Relaxed structures: AlFeCo2

Superlattices of AlFeCo2 and ZnFeCo2 were built with (001) interfaces. Each has n planes of Al and then n of Zn, and n was varied. Each stands free: its atoms and lattice relaxed, so the two kinds of layer share one in-plane lattice. The two pure crystals are given unstrained, in the same structure.

AlZnFe2Co4 (P4/mmm), 2 + 2 superlattice, spin-polarized, relaxed in PBEsol (VASP):
{"group": "P4/mmm", "cell": {"a": 3.945, "c": 11.397}, "sites": [["Al", "2h", 0.5, 0.5, 0.3749], ["Co", "2e", 0, 0.5, 0.5], ["Co", "2f", 0, 0.5, 0], ["Co", "4i", 0, 0.5, 0.2526], ["Fe", "2g", 0, 0, 0.1245], ["Fe", "2g", 0, 0, 0.3743], ["Zn", "2h", 0.5, 0.5, 0.1254]]}

ZnFeCo2 (P4/mmm), spin-polarized, relaxed in PBEsol (VASP):
{"group": "P4/mmm", "cell": {"a": 3.925, "c": 2.884}, "sites": [["Co", "2e", 0, 0.5, 0.5], ["Fe", "1a", 0, 0, 0], ["Zn", "1c", 0.5, 0.5, 0]]}
